Relaxed structures from a DFT study of F on N's site in InN (P63mc)

They can include metastable forms and reference structures, such as a clean host or a free molecule. Learned potentials proposed many of the starting structures, and made any amorphous part.

A periodic cell (FIn36N35, charge +2), relaxed in r2SCAN:
72
Lattice="10.6423 0 0 5.3212 9.2165 0 0 0 11.4437" pbc="T T T"
F 10.647 2.049 2.146
N 3.545 2.063 2.142
N 7.098 2.066 2.142
N 5.32 5.117 2.148
N 8.854 5.112 2.141
N 12.43 5.109 2.141
N 7.081 8.182 2.14
N 14.209 8.183 2.141
N 10.645 8.193 2.158
In 5.322 1.024 2.847
In 8.872 7.17 2.849
In 12.417 7.168 2.848
In 1.964 0.911 2.922
In 8.676 0.911 2.925
In 3.561 4.103 2.864
In 7.079 4.106 2.864
In 10.64 4.317 2.924
In 5.323 7.147 2.863
N 1.77 1.032 5.026
N 5.327 1.032 5.008
N 8.882 1.034 5.027
N 3.552 4.101 5.02
N 7.1 4.103 5.021
N 10.646 4.094 5.028
N 5.328 7.172 5.02
N 8.875 7.175 5.01
N 12.424 7.174 5.009
In 3.567 2.065 5.725
In 7.086 2.067 5.726
In 10.648 2.055 5.742
In 5.326 5.125 5.718
In 8.856 5.136 5.727
In 12.438 5.134 5.726
In 7.098 8.179 5.725
In 10.65 8.201 5.709
In 14.2 8.178 5.726
N 3.55 2.048 7.883
N 7.092 2.049 7.885
N 10.643 2.048 7.911
N 5.32 5.118 7.878
N 8.866 5.124 7.886
N 12.418 5.123 7.885
N 7.097 8.187 7.884
N 10.644 8.193 7.873
N 14.19 8.188 7.884
In 1.793 1.012 8.552
In 5.322 1.018 8.569
In 8.85 1.012 8.552
In 3.552 4.098 8.566
In 7.089 4.1 8.567
In 10.642 4.118 8.553
In 5.322 7.16 8.567
In 8.877 7.173 8.569
In 12.411 7.172 8.57
N 5.33 1.026 10.742
N 3.555 4.099 10.736
N 7.101 4.103 10.736
N 5.33 7.168 10.736
N 8.881 7.175 10.741
N 12.421 7.174 10.742
N 1.792 1.018 10.754
N 8.865 1.021 10.754
N 10.648 4.114 10.757
In 10.65 2.052 11.173
In 3.567 2.062 11.41
In 7.09 2.065 11.41
In 5.327 5.123 11.421
In 8.859 5.133 11.41
In 12.439 5.131 11.411
In 7.101 8.177 11.41
In 10.651 8.198 11.428
In 14.202 8.179 11.41

A periodic cell (FIn70N69, charge +2), relaxed in r2SCAN:
140
Lattice="10.6423 6.1444 -5.7219 3.5474 12.2887 5.7219 12.4161 -3.0722 5.7219" pbc="T T T"
N 8.881 5.105 -3.583
N 12.403 5.108 -3.581
F 10.644 8.193 -3.574
In 7.08 4.064 -2.884
In 10.643 4.074 -2.86
In 8.663 7.049 -2.809
In 12.62 7.052 -2.809
N 1.792 1.014 -0.696
N 7.103 4.101 -0.718
N 10.644 4.097 -0.7
N 14.183 4.101 -0.711
N 17.731 4.095 -0.706
N 8.875 7.17 -0.709
N 12.414 7.171 -0.707
N 15.956 7.174 -0.713
N 10.646 10.235 -0.706
N 14.191 10.238 -0.702
N 12.419 13.3 -0.712
In 10.642 2.044 -0.009
In 3.57 2.059 -0.037
In 7.102 2.05 -0.022
In 14.193 2.05 -0.018
In 5.33 5.124 -0.023
In 8.873 5.103 0.005
In 12.413 5.105 0.007
In 15.957 5.125 -0.024
In 19.491 5.13 -0.035
In 7.083 8.202 0.005
In 10.645 8.193 -0.005
In 14.203 8.205 0.011
In 17.73 8.197 -0.013
In 8.855 11.268 0.007
In 12.436 11.268 0.012
In 15.967 11.265 -0.004
In 14.192 14.326 -0.013
N 3.554 2.065 2.138
N 7.102 2.059 2.147
N 17.748 2.053 2.149
N 1.793 5.116 2.139
N 5.322 5.12 2.145
N 15.954 5.134 2.146
N 19.503 5.137 2.14
N 10.642 8.191 2.147
N 21.267 8.186 2.142
N 10.651 14.322 2.146
N 5.309 -1.02 2.157
N 10.639 2.058 2.163
N 14.198 2.06 2.156
N 8.867 5.126 2.161
N 12.411 5.127 2.164
N 7.099 8.187 2.161
N 14.182 8.194 2.168
N 17.733 8.193 2.157
N 8.873 11.256 2.164
N 12.416 11.257 2.168
N 15.955 11.26 2.164
N 19.494 11.261 2.156
N 14.19 14.333 2.157
N 17.727 14.323 2.155
In 5.355 1.026 2.841
In 8.868 1.027 2.841
In 15.97 1.028 2.833
In 12.42 1.052 2.819
In 7.095 4.102 2.85
In 14.187 4.108 2.845
In 17.701 4.098 2.838
In 5.327 7.164 2.85
In 21.263 10.266 2.844
In 8.878 13.305 2.845
In 19.504 13.308 2.849
In 17.75 16.353 2.843
In 3.567 4.106 2.861
In 10.638 4.105 2.855
In 8.871 7.169 2.857
In 12.412 7.171 2.861
In 15.958 7.175 2.854
In 19.491 7.179 2.862
In 23.06 7.402 2.914
In 7.1 10.232 2.853
In 10.644 10.235 2.86
In 14.19 10.239 2.869
In 17.725 10.24 2.859
In 12.421 13.305 2.855
In 15.958 13.302 2.859
N 10.629 -2.059 5.028
N 8.863 1.026 5.014
N 12.418 1.04 5.029
N 15.971 1.026 5.006
N 7.091 4.095 5.016
N 10.641 4.099 5.023
N 14.192 4.1 5.016
N 17.747 4.097 5.005
N 5.32 7.162 5.016
N 8.87 7.166 5.021
N 12.413 7.167 5.026
N 15.965 7.168 5.021
N 19.514 7.166 5.022
N 3.549 10.23 5.013
N 7.099 10.234 5.021
N 10.642 10.235 5.025
N 14.193 10.24 5.04
N 17.737 10.24 5.032
N 21.288 10.229 5.011
N 8.876 13.309 5.015
N 12.42 13.311 5.022
N 15.965 13.31 5.032
N 19.512 13.311 5.019
N 23.057 13.304 5.016
In 12.418 -1.026 5.438
In 10.623 2.059 5.689
In 14.212 2.06 5.686
In 8.86 5.121 5.708
In 12.415 5.122 5.709
In 15.969 5.122 5.7
In 7.093 8.182 5.707
In 10.639 8.189 5.716
In 14.188 8.187 5.711
In 17.734 8.191 5.711
In 5.323 11.24 5.688
In 8.871 11.261 5.708
In 12.412 11.263 5.711
In 15.965 11.264 5.729
In 19.515 11.265 5.703
In 23.061 11.254 5.698
In 21.284 14.335 5.699
In 24.832 14.311 5.686
N 12.415 5.105 7.88
N 15.977 5.118 7.869
N 10.635 8.187 7.885
N 14.186 8.179 7.885
N 17.744 8.183 7.883
N 12.404 11.266 7.885
N 15.964 11.265 7.923
N 19.526 11.266 7.877
In 14.165 10.225 8.54
In 17.764 10.229 8.539
In 14.209 4.122 8.565
In 12.406 7.159 8.566
In 15.967 7.164 8.562
In 10.631 10.235 8.565

A periodic cell (FIn36N35, charge +2), relaxed in HSE06:
72
Lattice="10.6423 0 0 5.3212 9.2165 0 0 0 11.4437" pbc="T T T"
F 10.648 2.05 2.148
N 3.545 2.061 2.143
N 7.099 2.063 2.144
N 8.857 5.112 2.143
N 12.428 5.11 2.143
N 7.082 8.186 2.143
N 14.206 8.186 2.143
N 5.321 5.118 2.154
N 10.644 8.192 2.157
In 5.322 1.025 2.846
In 8.871 7.169 2.847
In 12.417 7.167 2.846
In 1.974 0.907 2.928
In 8.667 0.907 2.932
In 3.56 4.103 2.866
In 7.082 4.104 2.866
In 10.641 4.328 2.929
In 5.322 7.151 2.865
N 1.775 1.03 5.027
N 5.328 1.03 5.007
N 8.878 1.03 5.028
N 3.553 4.101 5.022
N 7.1 4.102 5.023
N 10.647 4.098 5.028
N 5.328 7.172 5.022
N 8.874 7.174 5.008
N 12.424 7.174 5.007
In 3.57 2.066 5.728
In 7.084 2.067 5.729
In 10.648 2.054 5.729
In 5.326 5.125 5.721
In 8.855 5.135 5.73
In 12.442 5.135 5.729
In 7.098 8.176 5.729
In 10.649 8.199 5.71
In 14.2 8.176 5.729
N 3.553 2.049 7.884
N 10.643 2.048 7.902
N 7.09 2.05 7.886
N 5.321 5.119 7.882
N 8.864 5.125 7.886
N 12.42 5.124 7.885
N 7.096 8.185 7.885
N 10.643 8.192 7.874
N 14.19 8.185 7.885
In 1.795 1.01 8.542
In 8.848 1.011 8.542
In 10.642 4.121 8.543
In 5.321 1.017 8.571
In 3.552 4.098 8.571
In 7.089 4.099 8.572
In 5.322 7.161 8.571
In 8.876 7.173 8.571
In 12.41 7.172 8.571
N 1.791 1.02 10.744
N 5.329 1.026 10.743
N 8.866 1.022 10.745
N 3.555 4.1 10.74
N 7.101 4.102 10.741
N 10.648 4.114 10.746
N 5.329 7.17 10.741
N 8.879 7.174 10.743
N 12.422 7.174 10.742
In 10.65 2.053 11.149
In 3.566 2.061 11.409
In 7.091 2.062 11.41
In 5.327 5.124 11.425
In 8.862 5.132 11.41
In 12.436 5.131 11.41
In 7.1 8.181 11.409
In 10.651 8.198 11.425
In 14.2 8.182 11.41

A periodic cell (FIn36N35, charge +1, net moment 1 μB), relaxed in HSE06:
72
Lattice="10.6423 0 0 5.3212 9.2165 0 0 0 11.4437" pbc="T T T"
N 3.549 2.063 2.144
N 7.098 2.065 2.144
F 10.651 2.052 2.138
N 8.857 5.115 2.142
N 12.43 5.113 2.144
N 7.085 8.184 2.144
N 14.206 8.187 2.145
N 5.323 5.121 2.154
N 10.645 8.194 2.159
In 5.324 1.023 2.848
In 8.873 7.17 2.85
In 12.417 7.17 2.849
In 1.963 0.915 2.92
In 8.684 0.917 2.923
In 3.561 4.104 2.865
In 7.083 4.105 2.865
In 10.643 4.315 2.923
In 5.323 7.153 2.864
N 1.774 1.028 5.026
N 5.326 1.028 5.01
N 8.877 1.029 5.028
N 3.552 4.1 5.023
N 7.099 4.1 5.023
N 10.646 4.096 5.029
N 5.326 7.17 5.022
N 8.873 7.172 5.011
N 12.422 7.171 5.011
In 3.568 2.063 5.725
In 7.085 2.064 5.727
In 10.648 2.052 5.732
In 5.326 5.123 5.72
In 8.856 5.133 5.728
In 12.438 5.132 5.727
In 7.098 8.176 5.726
In 10.649 8.197 5.71
In 14.198 8.177 5.726
N 3.553 2.05 7.883
N 10.644 2.049 7.902
N 7.091 2.051 7.885
N 5.322 5.12 7.881
N 8.865 5.125 7.887
N 12.421 5.125 7.886
N 7.097 8.187 7.884
N 10.644 8.193 7.875
N 14.191 8.187 7.884
In 1.794 1.012 8.545
In 8.851 1.012 8.545
In 10.643 4.118 8.546
In 5.322 1.018 8.57
In 3.553 4.098 8.569
In 7.09 4.099 8.569
In 5.322 7.161 8.569
In 8.876 7.173 8.571
In 12.412 7.172 8.571
N 1.791 1.02 10.744
N 5.327 1.026 10.742
N 8.863 1.022 10.744
N 3.553 4.101 10.738
N 7.098 4.102 10.738
N 10.646 4.114 10.747
N 5.327 7.17 10.738
N 8.877 7.175 10.742
N 12.419 7.175 10.743
In 10.649 2.052 11.16
In 3.565 2.061 11.412
In 7.089 2.063 11.412
In 5.326 5.124 11.426
In 8.86 5.132 11.412
In 12.436 5.131 11.413
In 7.099 8.181 11.413
In 10.649 8.198 11.429
In 14.199 8.182 11.413

A periodic cell (FIn36N35, charge +2), relaxed in DD-RSH-CAM:
72
Lattice="10.6423 0 0 5.3212 9.2165 0 0 0 11.4437" pbc="T T T"
F 10.648 2.05 2.147
N 3.543 2.061 2.144
N 7.1 2.062 2.144
N 8.858 5.11 2.144
N 12.426 5.108 2.143
N 7.082 8.187 2.143
N 14.206 8.188 2.144
N 5.321 5.118 2.155
N 10.644 8.192 2.158
In 5.321 1.026 2.844
In 8.87 7.169 2.846
In 12.418 7.167 2.845
In 1.963 0.913 2.924
In 8.677 0.913 2.928
In 3.559 4.102 2.865
In 7.082 4.104 2.866
In 10.641 4.315 2.925
In 5.322 7.152 2.865
N 1.774 1.031 5.026
N 5.328 1.03 5.007
N 8.878 1.031 5.027
N 3.553 4.101 5.022
N 7.101 4.102 5.023
N 10.647 4.098 5.027
N 5.328 7.172 5.022
N 8.875 7.174 5.008
N 12.424 7.174 5.007
In 3.57 2.066 5.727
In 7.085 2.067 5.729
In 10.648 2.054 5.729
In 5.327 5.125 5.721
In 8.855 5.135 5.729
In 12.441 5.135 5.728
In 7.098 8.177 5.728
In 10.65 8.199 5.71
In 14.2 8.177 5.728
N 3.553 2.049 7.884
N 10.643 2.048 7.904
N 7.09 2.05 7.886
N 5.32 5.119 7.883
N 8.863 5.124 7.886
N 12.42 5.124 7.885
N 7.096 8.184 7.885
N 10.643 8.192 7.875
N 14.19 8.185 7.885
In 1.795 1.01 8.542
In 8.848 1.011 8.543
In 10.642 4.121 8.544
In 5.321 1.017 8.57
In 3.552 4.098 8.57
In 7.089 4.099 8.572
In 5.322 7.161 8.571
In 8.876 7.172 8.571
In 12.41 7.172 8.57
N 1.791 1.02 10.745
N 5.329 1.027 10.743
N 8.867 1.023 10.745
N 3.555 4.101 10.741
N 7.101 4.102 10.742
N 10.648 4.113 10.747
N 5.329 7.17 10.741
N 8.879 7.175 10.743
N 12.422 7.174 10.743
In 10.65 2.053 11.159
In 3.565 2.061 11.41
In 7.092 2.062 11.41
In 5.327 5.124 11.426
In 8.862 5.131 11.411
In 12.436 5.13 11.41
In 7.1 8.182 11.41
In 10.651 8.198 11.426
In 14.2 8.183 11.41

A periodic cell (FIn36N35, charge +1, net moment 1 μB), relaxed in DD-RSH-CAM:
72
Lattice="10.6423 0 0 5.3212 9.2165 0 0 0 11.4437" pbc="T T T"
N 3.547 2.063 2.144
N 7.1 2.064 2.144
F 10.65 2.052 2.139
N 8.859 5.113 2.143
N 12.429 5.112 2.144
N 7.084 8.186 2.144
N 14.207 8.188 2.145
N 5.323 5.12 2.154
N 10.645 8.193 2.159
In 5.323 1.024 2.847
In 8.873 7.17 2.848
In 12.417 7.169 2.848
In 1.956 0.919 2.917
In 8.69 0.92 2.92
In 3.561 4.104 2.865
In 7.084 4.105 2.865
In 10.643 4.306 2.92
In 5.323 7.153 2.864
N 1.773 1.029 5.024
N 5.326 1.029 5.009
N 8.878 1.03 5.027
N 3.552 4.1 5.023
N 7.099 4.101 5.023
N 10.646 4.094 5.028
N 5.326 7.17 5.022
N 8.873 7.172 5.011
N 12.422 7.171 5.01
In 3.567 2.063 5.724
In 7.085 2.063 5.726
In 10.648 2.052 5.734
In 5.327 5.123 5.719
In 8.857 5.133 5.727
In 12.438 5.132 5.727
In 7.098 8.177 5.725
In 10.649 8.197 5.709
In 14.198 8.177 5.725
N 3.553 2.049 7.883
N 10.644 2.048 7.905
N 7.091 2.05 7.885
N 5.321 5.12 7.881
N 8.866 5.124 7.887
N 12.42 5.124 7.886
N 7.097 8.187 7.884
N 10.644 8.193 7.875
N 14.191 8.187 7.884
In 1.794 1.012 8.546
In 8.85 1.012 8.547
In 10.643 4.118 8.548
In 5.322 1.018 8.57
In 3.552 4.098 8.568
In 7.09 4.099 8.569
In 5.322 7.161 8.569
In 8.876 7.172 8.57
In 12.412 7.172 8.571
N 1.79 1.02 10.746
N 5.327 1.026 10.742
N 8.864 1.023 10.746
N 3.553 4.101 10.738
N 7.099 4.102 10.738
N 10.647 4.113 10.749
N 5.327 7.17 10.738
N 8.877 7.175 10.743
N 12.42 7.175 10.743
In 10.649 2.052 11.169
In 3.565 2.062 11.412
In 7.09 2.063 11.412
In 5.326 5.124 11.425
In 8.86 5.132 11.412
In 12.436 5.131 11.412
In 7.099 8.181 11.413
In 10.649 8.198 11.429
In 14.199 8.183 11.413
